Relaxed structures: LiBa4Bi3O12

A uniaxial stress strained LiBa4Bi3O12 along [111]. Positive strain is tensile. The atoms and the rest of the lattice relaxed, so that the only stress is the imposed one.

LiBa4Bi3O12 (Im-3m), unstable to distortion according to a learned potential, relaxed in HSE06 (VASP):
{"group": "Im-3m", "cell": {"a": 8.482}, "sites": [["Ba", "8c", 0.25, 0.25, 0.25], ["Bi", "6b", 0, 0, 0.5], ["Li", "2a", 0, 0, 0], ["O", "12d", 0, 0.25, 0.5], ["O", "12e", 0, 0, 0.2641]]}

LiBa4Bi3O12 (Im-3m), unstable to distortion according to a learned potential, relaxed in PBEsol (Quantum ESPRESSO):
{"group": "Im-3m", "cell": {"a": 8.49}, "sites": [["Ba", "8c", 0.25, 0.25, 0.25], ["Bi", "6b", 0, 0, 0.5], ["Li", "2a", 0, 0, 0], ["O", "12d", 0, 0.25, 0.5], ["O", "12e", 0, 0, 0.2604]]}

LiBa4Bi3O12 (Im-3m), unstable to distortion according to a learned potential, relaxed in r2SCAN (VASP):
{"group": "Im-3m", "cell": {"a": 8.507}, "sites": [["Ba", "8c", 0.25, 0.25, 0.25], ["Bi", "6b", 0, 0, 0.5], ["Li", "2a", 0, 0, 0], ["O", "12d", 0, 0.25, 0.5], ["O", "12e", 0, 0, 0.262]]}

LiBa4Bi3O12 (Im-3m), -2% uniaxial strain along [111], relaxed in HSE06 (VASP):
{"group": "R-3m", "cell": {"a": 12.058, "c": 7.199}, "sites": [["Ba", "3b", 0, 0, 0.5], ["Ba", "9d", 0, 0.5, 0.5], ["Bi", "9e", 0, 0.5, 0], ["Li", "3a", 0, 0, 0], ["O", "18g", 0, 0.249, 0.5], ["O", "18h", 0.0886, 0.1772, 0.1725]]}

LiBa4Bi3O12 (Im-3m), -2% uniaxial strain along [111], relaxed in PBEsol (Quantum ESPRESSO):
{"group": "R-3m", "cell": {"a": 12.072, "c": 7.205}, "sites": [["Ba", "3b", 0, 0, 0.5], ["Ba", "9d", 0, 0.5, 0.5], ["Bi", "9e", 0, 0.5, 0], ["Li", "3a", 0, 0, 0], ["O", "18g", 0, 0.2487, 0.5], ["O", "18h", 0.0875, 0.175, 0.1697]]}

LiBa4Bi3O12 (Im-3m), -2% uniaxial strain along [111], relaxed in r2SCAN (VASP):
{"group": "R-3m", "cell": {"a": 12.094, "c": 7.22}, "sites": [["Ba", "3b", 0, 0, 0.5], ["Ba", "9d", 0, 0.5, 0.5], ["Bi", "9e", 0, 0.5, 0], ["Li", "3a", 0, 0, 0], ["O", "18g", 0, 0.249, 0.5], ["O", "18h", 0.0879, 0.1758, 0.1712]]}

LiBa4Bi3O12 (Im-3m), -1% uniaxial strain along [111], relaxed in HSE06 (VASP):
{"group": "R-3m", "cell": {"a": 12.025, "c": 7.273}, "sites": [["Ba", "3b", 0, 0, 0.5], ["Ba", "9d", 0, 0.5, 0.5], ["Bi", "9e", 0, 0.5, 0], ["Li", "3a", 0, 0, 0], ["O", "18g", 0, 0.2495, 0.5], ["O", "18h", 0.0883, 0.1766, 0.1742]]}

LiBa4Bi3O12 (Im-3m), -1% uniaxial strain along [111], relaxed in PBEsol (Quantum ESPRESSO):
{"group": "R-3m", "cell": {"a": 12.039, "c": 7.279}, "sites": [["Ba", "3b", 0, 0, 0.5], ["Ba", "9d", 0, 0.5, 0.5], ["Bi", "9e", 0, 0.5, 0], ["Li", "3a", 0, 0, 0], ["O", "18g", 0, 0.2493, 0.5], ["O", "18h", 0.0872, 0.1743, 0.1716]]}

LiBa4Bi3O12 (Im-3m), -1% uniaxial strain along [111], relaxed in r2SCAN (VASP):
{"group": "R-3m", "cell": {"a": 12.062, "c": 7.294}, "sites": [["Ba", "3b", 0, 0, 0.5], ["Ba", "9d", 0, 0.5, 0.5], ["Bi", "9e", 0, 0.5, 0], ["Li", "3a", 0, 0, 0], ["O", "18g", 0, 0.2495, 0.5], ["O", "18h", 0.0876, 0.1753, 0.1729]]}

LiBa4Bi3O12 (Im-3m), +1% uniaxial strain along [111], relaxed in HSE06 (VASP):
{"group": "R-3m", "cell": {"a": 11.965, "c": 7.419}, "sites": [["Ba", "3b", 0, 0, 0.5], ["Ba", "9d", 0, 0.5, 0.5], ["Bi", "9e", 0, 0.5, 0], ["Li", "3a", 0, 0, 0], ["O", "18g", 0, 0.2505, 0.5], ["O", "18h", 0.0877, 0.1754, 0.1779]]}

LiBa4Bi3O12 (Im-3m), +1% uniaxial strain along [111], relaxed in PBEsol (Quantum ESPRESSO):
{"group": "R-3m", "cell": {"a": 11.974, "c": 7.426}, "sites": [["Ba", "3b", 0, 0, 0.5], ["Ba", "9d", 0, 0.5, 0.5], ["Bi", "9e", 0, 0.5, 0], ["Li", "3a", 0, 0, 0], ["O", "18g", 0, 0.2507, 0.5], ["O", "18h", 0.0864, 0.1728, 0.1757]]}

LiBa4Bi3O12 (Im-3m), +1% uniaxial strain along [111], relaxed in r2SCAN (VASP):
{"group": "R-3m", "cell": {"a": 12.001, "c": 7.441}, "sites": [["Ba", "3b", 0, 0, 0.5], ["Ba", "9d", 0, 0.5, 0.5], ["Bi", "9e", 0, 0.5, 0], ["Li", "3a", 0, 0, 0], ["O", "18g", 0, 0.2506, 0.5], ["O", "18h", 0.087, 0.174, 0.1766]]}

LiBa4Bi3O12 (Im-3m), +2% uniaxial strain along [111], relaxed in HSE06 (VASP):
{"group": "R-3m", "cell": {"a": 11.937, "c": 7.493}, "sites": [["Ba", "3b", 0, 0, 0.5], ["Ba", "9d", 0, 0.5, 0.5], ["Bi", "9e", 0, 0.5, 0], ["Li", "3a", 0, 0, 0], ["O", "18g", 0, 0.2511, 0.5], ["O", "18h", 0.0874, 0.1747, 0.1799]]}

LiBa4Bi3O12 (Im-3m), +2% uniaxial strain along [111], relaxed in PBEsol (Quantum ESPRESSO):
{"group": "R-3m", "cell": {"a": 11.943, "c": 7.499}, "sites": [["Ba", "3b", 0, 0, 0.5], ["Ba", "9d", 0, 0.5, 0.5], ["Bi", "9e", 0, 0.5, 0], ["Li", "3a", 0, 0, 0], ["O", "18g", 0, 0.2515, 0.5], ["O", "18h", 0.086, 0.172, 0.1779]]}

LiBa4Bi3O12 (Im-3m), +2% uniaxial strain along [111], relaxed in r2SCAN (VASP):
{"group": "R-3m", "cell": {"a": 11.973, "c": 7.515}, "sites": [["Ba", "3b", 0, 0, 0.5], ["Ba", "9d", 0, 0.5, 0.5], ["Bi", "9e", 0, 0.5, 0], ["Li", "3a", 0, 0, 0], ["O", "18g", 0, 0.2511, 0.5], ["O", "18h", 0.0867, 0.1733, 0.1785]]}

LiBa4Bi3O12 (Im-3m), +2% uniaxial strain along [111], other dimensions held, relaxed in HSE06 (VASP):
{"group": "R-3m", "cell": {"a": 11.996, "c": 7.493}, "sites": [["Ba", "3b", 0, 0, 0.5], ["Ba", "9d", 0, 0.5, 0.5], ["Bi", "9e", 0, 0.5, 0], ["Li", "3a", 0, 0, 0], ["O", "18g", 0, 0.2509, 0.5], ["O", "18h", 0.0877, 0.1754, 0.1797]]}

LiBa4Bi3O12 (Im-3m), +2% uniaxial strain along [111], other dimensions held, relaxed in PBEsol (Quantum ESPRESSO):
{"group": "R-3m", "cell": {"a": 12.006, "c": 7.499}, "sites": [["Ba", "3b", 0, 0, 0.5], ["Ba", "9d", 0, 0.5, 0.5], ["Bi", "9e", 0, 0.5, 0], ["Li", "3a", 0, 0, 0], ["O", "18g", 0, 0.2512, 0.5], ["O", "18h", 0.0864, 0.1727, 0.1776]]}

LiBa4Bi3O12 (Im-3m), +2% uniaxial strain along [111], other dimensions held, relaxed in r2SCAN (VASP):
{"group": "R-3m", "cell": {"a": 12.031, "c": 7.515}, "sites": [["Ba", "3b", 0, 0, 0.5], ["Ba", "9d", 0, 0.5, 0.5], ["Bi", "9e", 0, 0.5, 0], ["Li", "3a", 0, 0, 0], ["O", "18g", 0, 0.251, 0.5], ["O", "18h", 0.087, 0.174, 0.1783]]}
